Relaxed structures: TaNbZn4Tl2

Biaxial strain was applied to TaNbZn4Tl2 in the (110) plane. Positive strain is tensile. The atoms and the rest of the lattice relaxed, so that the only stress is the imposed one.

TaNbZn4Tl2 (P4/mmm), relaxed in r2SCAN (VASP):
{"group": "P4/mmm", "cell": {"a": 4.122, "c": 16.088}, "sites": [["Nb", "2g", 0, 0, 0.3742], ["Ta", "2g", 0, 0, 0.1242], ["Tl", "2h", 0.5, 0.5, 0.1249], ["Tl", "2h", 0.5, 0.5, 0.3749], ["Zn", "2e", 0, 0.5, 0.5], ["Zn", "2f", 0, 0.5, 0], ["Zn", "4i", 0, 0.5, 0.2492]]}

TaNbZn4Tl2 (P4/mmm), relaxed in PBEsol (VASP):
{"group": "P4/mmm", "cell": {"a": 4.095, "c": 15.986}, "sites": [["Nb", "2g", 0, 0, 0.3744], ["Ta", "2g", 0, 0, 0.1244], ["Tl", "2h", 0.5, 0.5, 0.1249], ["Tl", "2h", 0.5, 0.5, 0.3749], ["Zn", "2e", 0, 0.5, 0.5], ["Zn", "2f", 0, 0.5, 0], ["Zn", "4i", 0, 0.5, 0.2494]]}

TaNbZn4Tl2 (P4/mmm), -1% biaxial strain in the (110) plane, relaxed in r2SCAN (VASP):
{"group": "Cmmm", "cell": {"a": 5.771, "b": 5.873, "c": 15.925}, "sites": [["Nb", "4k", 0, 0, 0.3743], ["Ta", "4k", 0, 0, 0.1243], ["Tl", "4l", 0, 0.5, 0.1249], ["Tl", "4l", 0, 0.5, 0.3749], ["Zn", "4e", 0.25, 0.25, 0], ["Zn", "4f", 0.25, 0.25, 0.5], ["Zn", "8m", 0.25, 0.25, 0.2493]]}

TaNbZn4Tl2 (P4/mmm), -1% biaxial strain in the (110) plane, relaxed in PBEsol (VASP):
{"group": "Cmmm", "cell": {"a": 5.733, "b": 5.833, "c": 15.826}, "sites": [["Nb", "4k", 0, 0, 0.3744], ["Ta", "4k", 0, 0, 0.1244], ["Tl", "4l", 0, 0.5, 0.125], ["Tl", "4l", 0, 0.5, 0.375], ["Zn", "4e", 0.25, 0.25, 0], ["Zn", "4f", 0.25, 0.25, 0.5], ["Zn", "8m", 0.25, 0.25, 0.2495]]}

TaNbZn4Tl2 (P4/mmm), -0.5% biaxial strain in the (110) plane, relaxed in r2SCAN (VASP):
{"group": "Cmmm", "cell": {"a": 5.8, "b": 5.851, "c": 16.006}, "sites": [["Nb", "4k", 0, 0, 0.3743], ["Ta", "4k", 0, 0, 0.1243], ["Tl", "4l", 0, 0.5, 0.1249], ["Tl", "4l", 0, 0.5, 0.3749], ["Zn", "4e", 0.25, 0.25, 0], ["Zn", "4f", 0.25, 0.25, 0.5], ["Zn", "8m", 0.25, 0.25, 0.2493]]}

TaNbZn4Tl2 (P4/mmm), -0.5% biaxial strain in the (110) plane, relaxed in PBEsol (VASP):
{"group": "Cmmm", "cell": {"a": 5.762, "b": 5.811, "c": 15.906}, "sites": [["Nb", "4k", 0, 0, 0.3744], ["Ta", "4k", 0, 0, 0.1244], ["Tl", "4l", 0, 0.5, 0.125], ["Tl", "4l", 0, 0.5, 0.3749], ["Zn", "4e", 0.25, 0.25, 0], ["Zn", "4f", 0.25, 0.25, 0.5], ["Zn", "8m", 0.25, 0.25, 0.2495]]}

TaNbZn4Tl2 (P4/mmm), +0.5% biaxial strain in the (110) plane, relaxed in r2SCAN (VASP):
{"group": "Cmmm", "cell": {"a": 5.809, "b": 5.859, "c": 16.167}, "sites": [["Nb", "4k", 0, 0, 0.1258], ["Ta", "4k", 0, 0, 0.3758], ["Tl", "4l", 0, 0.5, 0.1251], ["Tl", "4l", 0, 0.5, 0.3751], ["Zn", "4e", 0.25, 0.25, 0], ["Zn", "4f", 0.25, 0.25, 0.5], ["Zn", "8m", 0.25, 0.25, 0.2508]]}

TaNbZn4Tl2 (P4/mmm), +0.5% biaxial strain in the (110) plane, relaxed in PBEsol (VASP):
{"group": "Cmmm", "cell": {"a": 5.771, "b": 5.82, "c": 16.066}, "sites": [["Nb", "4k", 0, 0, 0.1256], ["Ta", "4k", 0, 0, 0.3757], ["Tl", "4l", 0, 0.5, 0.1251], ["Tl", "4l", 0, 0.5, 0.3751], ["Zn", "4e", 0.25, 0.25, 0], ["Zn", "4f", 0.25, 0.25, 0.5], ["Zn", "8m", 0.25, 0.25, 0.2507]]}

TaNbZn4Tl2 (P4/mmm), +1% biaxial strain in the (110) plane, relaxed in r2SCAN (VASP):
{"group": "Cmmm", "cell": {"a": 5.791, "b": 5.888, "c": 16.247}, "sites": [["Nb", "4k", 0, 0, 0.1258], ["Ta", "4k", 0, 0, 0.3758], ["Tl", "4l", 0, 0.5, 0.1252], ["Tl", "4l", 0, 0.5, 0.3751], ["Zn", "4e", 0.25, 0.25, 0], ["Zn", "4f", 0.25, 0.25, 0.5], ["Zn", "8m", 0.25, 0.25, 0.2508]]}

TaNbZn4Tl2 (P4/mmm), +1% biaxial strain in the (110) plane, relaxed in PBEsol (VASP):
{"group": "Cmmm", "cell": {"a": 5.753, "b": 5.849, "c": 16.146}, "sites": [["Nb", "4k", 0, 0, 0.1257], ["Ta", "4k", 0, 0, 0.3757], ["Tl", "4l", 0, 0.5, 0.1251], ["Tl", "4l", 0, 0.5, 0.3751], ["Zn", "4e", 0.25, 0.25, 0], ["Zn", "4f", 0.25, 0.25, 0.5], ["Zn", "8m", 0.25, 0.25, 0.2507]]}

TaNbZn4Tl2 (P4/mmm), +1% biaxial strain in the (110) plane, other dimensions held, relaxed in r2SCAN (VASP):
{"group": "Cmmm", "cell": {"a": 5.83, "b": 5.888, "c": 16.247}, "sites": [["Nb", "4k", 0, 0, 0.1258], ["Ta", "4k", 0, 0, 0.3759], ["Tl", "4l", 0, 0.5, 0.1252], ["Tl", "4l", 0, 0.5, 0.3752], ["Zn", "4e", 0.25, 0.25, 0], ["Zn", "4f", 0.25, 0.25, 0.5], ["Zn", "8m", 0.25, 0.25, 0.2509]]}

TaNbZn4Tl2 (P4/mmm), +1% biaxial strain in the (110) plane, other dimensions held, relaxed in PBEsol (VASP):
{"group": "Cmmm", "cell": {"a": 5.791, "b": 5.849, "c": 16.146}, "sites": [["Nb", "4k", 0, 0, 0.1257], ["Ta", "4k", 0, 0, 0.3757], ["Tl", "4l", 0, 0.5, 0.1251], ["Tl", "4l", 0, 0.5, 0.3751], ["Zn", "4e", 0.25, 0.25, 0], ["Zn", "4f", 0.25, 0.25, 0.5], ["Zn", "8m", 0.25, 0.25, 0.2507]]}
